Relaxed structures: Hf2Ti2BiSb

In Hf2Ti2BiSb, one Sb atom in 5 was replaced by Ga, Cd or In. All runs used one cell of 30 atoms, in which the atoms and the lattice relaxed.

Hf2Ti2BiSb (I4mm), relaxed in r2SCAN:
{"group": "I4mm", "cell": {"a": 3.992, "c": 15.605}, "sites": [["Bi", "2a", 0, 0, 0.192], ["Hf", "2a", 0, 0, 0.6408], ["Hf", "2a", 0, 0, 0.9996], ["Sb", "2a", 0, 0, 0.4547], ["Ti", "4b", 0, 0.5, 0.3266]]}

Ga substituting for Sb in Hf2Ti2BiSb (I4mm), 1 in 5, relaxed in r2SCAN:
{"group": "I4", "cell": {"a": 8.866, "c": 15.668}, "sites": [["Bi", "2a", 0, 0, 0.4059], ["Bi", "8c", 0.0995, 0.2987, 0.9077], ["Ga", "2a", 0, 0, 0.1503], ["Hf", "2a", 0, 0, 0.5975], ["Hf", "2a", 0, 0, 0.9701], ["Hf", "8c", 0.0973, 0.2857, 0.1006], ["Hf", "8c", 0.0999, 0.2997, 0.4603], ["Sb", "8c", 0.0949, 0.3019, 0.6445], ["Ti", "4b", 0, 0.5, 0.2738], ["Ti", "8c", 0.0986, 0.8001, 0.2711], ["Ti", "8c", 0.1017, 0.801, 0.7725]]}

Ga substituting for Sb in Hf2Ti2BiSb (I4mm), 1 in 5, relaxed in PBEsol:
{"group": "I4", "cell": {"a": 8.791, "c": 15.539}, "sites": [["Bi", "2a", 0, 0, 0.2059], ["Bi", "8c", 0.0995, 0.2983, 0.7076], ["Ga", "2a", 0, 0, 0.9503], ["Hf", "2a", 0, 0, 0.3981], ["Hf", "2a", 0, 0, 0.7699], ["Hf", "8c", 0.0978, 0.2861, 0.901], ["Hf", "8c", 0.0995, 0.2998, 0.2599], ["Sb", "8c", 0.0948, 0.3022, 0.4444], ["Ti", "4b", 0, 0.5, 0.0739], ["Ti", "8c", 0.0987, 0.8004, 0.0712], ["Ti", "8c", 0.1018, 0.8009, 0.5724]]}

Cd substituting for Sb in Hf2Ti2BiSb (I4mm), 1 in 5, relaxed in r2SCAN:
{"group": "I4", "cell": {"a": 8.882, "c": 15.754}, "sites": [["Bi", "2a", 0, 0, 0.2057], ["Bi", "8c", 0.0994, 0.2995, 0.7075], ["Cd", "2a", 0, 0, 0.9466], ["Hf", "2a", 0, 0, 0.3974], ["Hf", "2a", 0, 0, 0.7637], ["Hf", "8c", 0.0997, 0.2993, 0.2616], ["Hf", "8c", 0.0997, 0.2967, 0.899], ["Sb", "8c", 0.0989, 0.3006, 0.4454], ["Ti", "4b", 0, 0.5, 0.0733], ["Ti", "8c", 0.1, 0.7983, 0.0735], ["Ti", "8c", 0.1001, 0.8008, 0.5727]]}

Cd substituting for Sb in Hf2Ti2BiSb (I4mm), 1 in 5, relaxed in PBEsol:
{"group": "I4", "cell": {"a": 8.801, "c": 15.651}, "sites": [["Bi", "2a", 0, 0, 0.2057], ["Bi", "8c", 0.0995, 0.2993, 0.7072], ["Cd", "2a", 0, 0, 0.9467], ["Hf", "2a", 0, 0, 0.3974], ["Hf", "2a", 0, 0, 0.7644], ["Hf", "8c", 0.0996, 0.2994, 0.2619], ["Hf", "8c", 0.0999, 0.2972, 0.8985], ["Sb", "8c", 0.0992, 0.3007, 0.4456], ["Ti", "4b", 0, 0.5, 0.0733], ["Ti", "8c", 0.0999, 0.8005, 0.5726], ["Ti", "8c", 0.1007, 0.7991, 0.0736]]}

In substituting for Sb in Hf2Ti2BiSb (I4mm), 1 in 5, relaxed in r2SCAN:
{"group": "I4", "cell": {"a": 8.888, "c": 15.758}, "sites": [["Bi", "2a", 0, 0, 0.2063], ["Bi", "8c", 0.0996, 0.2999, 0.7074], ["Hf", "2a", 0, 0, 0.3976], ["Hf", "2a", 0, 0, 0.7614], ["Hf", "8c", 0.0999, 0.2994, 0.2618], ["Hf", "8c", 0.1001, 0.2993, 0.8984], ["In", "2a", 0, 0, 0.9456], ["Sb", "8c", 0.0999, 0.3003, 0.4458], ["Ti", "4b", 0, 0.5, 0.0734], ["Ti", "8c", 0.0998, 0.8006, 0.5731], ["Ti", "8c", 0.1004, 0.7989, 0.0738]]}

In substituting for Sb in Hf2Ti2BiSb (I4mm), 1 in 5, relaxed in PBEsol:
{"group": "I4", "cell": {"a": 8.814, "c": 15.633}, "sites": [["Bi", "2a", 0, 0, 0.2065], ["Bi", "8c", 0.0997, 0.2999, 0.7073], ["Hf", "2a", 0, 0, 0.3983], ["Hf", "2a", 0, 0, 0.7611], ["Hf", "8c", 0.0999, 0.2995, 0.2615], ["Hf", "8c", 0.1002, 0.2997, 0.8986], ["In", "2a", 0, 0, 0.9455], ["Sb", "8c", 0.1002, 0.3004, 0.4459], ["Ti", "4b", 0, 0.5, 0.0733], ["Ti", "8c", 0.0997, 0.8003, 0.573], ["Ti", "8c", 0.1005, 0.7994, 0.0738]]}
